Relaxed structures: Mg6SnAs

The amount of Ag in Mg6SnAs was varied, by putting it in place of one Mg atom (next to 10 Mg and 2 Sn) in cells of 32, 16 and 8 atoms. In each cell the atoms and the lattice relaxed.

Ag substituting for Mg (next to 10 Mg and 2 Sn) in Mg6SnAs (Amm2), 4.17% Ag, relaxed in PBEsol (VASP):
{"group": "Cmm2", "cell": {"a": 10.057, "b": 11.946, "c": 11.594}, "sites": [["Ag", "2a", 0, 0, 0.3101], ["As", "4c", 0.25, 0.25, 0.1143], ["As", "4d", 0.2469, 0, 0.6135], ["Mg", "2b", 0, 0.5, 0.3311], ["Mg", "4c", 0.25, 0.25, 0.6742], ["Mg", "4d", 0.2477, 0, 0.1778], ["Mg", "4e", 0, 0.122, 0.5944], ["Mg", "4e", 0, 0.1294, 0.107], ["Mg", "4e", 0, 0.2494, 0.8275], ["Mg", "4e", 0, 0.3737, 0.099], ["Mg", "4e", 0, 0.3778, 0.595], ["Mg", "8f", 0.2415, 0.1234, 0.4125], ["Mg", "8f", 0.2497, 0.375, 0.9166], ["Sn", "2a", 0, 0, 0.8661], ["Sn", "2b", 0, 0.5, 0.857], ["Sn", "4e", 0, 0.2526, 0.3572]]}

Ag substituting for Mg (next to 10 Mg and 2 Sn) in Mg6SnAs (Amm2), 8.33% Ag, relaxed in PBEsol (VASP):
16
Lattice="0 5.9771 0 5.0146 -2.9886 -5.7092 -5.0146 -2.9886 -5.7092" pbc="T T T"
Mg 0 -4.436 -10.221
Mg 0 -1.541 -10.221
Ag 0 0 -7.856
Sn 0 -2.989 -7.379
Mg -2.427 -1.472 -6.714
Mg 2.427 -1.472 -6.714
Mg -2.427 1.472 -6.714
Mg 2.427 1.472 -6.714
Mg 0 -1.453 -4.606
Mg 0 1.453 -4.606
As -2.478 0 -4.377
As 2.478 0 -4.377
Mg -2.521 2.989 -3.707
Mg 2.521 2.989 -3.707
Mg 0 2.989 -1.91
Sn 0 0 -1.524

Ag substituting for Mg (next to 10 Mg and 2 Sn) in Mg6SnAs (Amm2), 16.7% Ag, relaxed in PBEsol (VASP):
8
Lattice="-4.9897 0 0 0 -5.9996 0 0 2.9998 5.503" pbc="T T T"
Mg 0 -4.436 1.146
Mg 0 -1.563 1.146
As -2.495 -3 1.37
Mg -2.495 0 1.872
Ag 0 0 3.504
Sn 0 -3 3.99
Mg -2.495 -1.46 4.492
Mg -2.495 1.46 4.492
